Relaxed structures: SrAlSi

One point defect at a time was put into SrAlSi: Al-on-Si antisite; Sr vacancy. The perfect cell has 24 atoms. Its lattice was held, and the atoms relaxed.

A neutral Al-on-Si antisite in SrAlSi (P-6m2), 24-atom cell, relaxed in r2SCAN (VASP):
{"group": "P-6m2", "cell": {"a": 8.501, "c": 9.557}, "sites": [["Al", "1a", 0, 0, 0], ["Al", "1e", "2/3", "1/3", 0], ["Al", "1f", "2/3", "1/3", 0.5], ["Al", "3j", 0.1684, 0.3367, 0], ["Al", "3k", 0.1667, 0.3333, 0.5], ["Si", "1b", 0, 0, 0.5], ["Si", "3j", 0.0015, 0.5007, 0], ["Si", "3k", 0.0007, 0.5004, 0.5], ["Sr", "2h", "1/3", "2/3", 0.2488], ["Sr", "6n", 0.336, 0.168, 0.2497]]}

A neutral Al-on-Si antisite in SrAlSi (P-6m2), 24-atom cell, relaxed in PBEsol (VASP):
{"group": "P-6m2", "cell": {"a": 8.488, "c": 9.286}, "sites": [["Al", "1a", 0, 0, 0], ["Al", "1e", "2/3", "1/3", 0], ["Al", "1f", "2/3", "1/3", 0.5], ["Al", "3j", 0.1685, 0.3369, 0], ["Al", "3k", 0.1666, 0.3333, 0.5], ["Si", "1b", 0, 0, 0.5], ["Si", "3j", 0.0011, 0.5006, 0], ["Si", "3k", 0.0007, 0.5003, 0.5], ["Sr", "2h", "1/3", "2/3", 0.249], ["Sr", "6n", 0.3362, 0.1681, 0.2501]]}

A neutral Sr vacancy in SrAlSi (P-6m2), 24-atom cell, relaxed in r2SCAN (VASP):
{"group": "P-6m2", "cell": {"a": 8.501, "c": 9.557}, "sites": [["Al", "2h", "1/3", "2/3", 0.2447], ["Al", "6n", 0.3292, 0.1646, 0.2515], ["Si", "2i", "2/3", "1/3", 0.244], ["Si", "6n", 0.1677, 0.3355, 0.2549], ["Sr", "1b", 0, 0, 0.5], ["Sr", "3j", 0.0021, 0.501, 0], ["Sr", "3k", 0.0011, 0.5005, 0.5]]}

A neutral Sr vacancy in SrAlSi (P-6m2), 24-atom cell, relaxed in PBEsol (VASP):
{"group": "P-6m2", "cell": {"a": 8.488, "c": 9.286}, "sites": [["Al", "2h", "1/3", "2/3", 0.2604], ["Al", "6n", 0.3263, 0.1631, 0.2219], ["Si", "2i", "2/3", "1/3", 0.2496], ["Si", "6n", 0.1675, 0.335, 0.2594], ["Sr", "1b", 0, 0, 0.5], ["Sr", "3j", 0.0119, 0.5059, 0], ["Sr", "3k", 0.5036, 0.0073, 0.5]]}
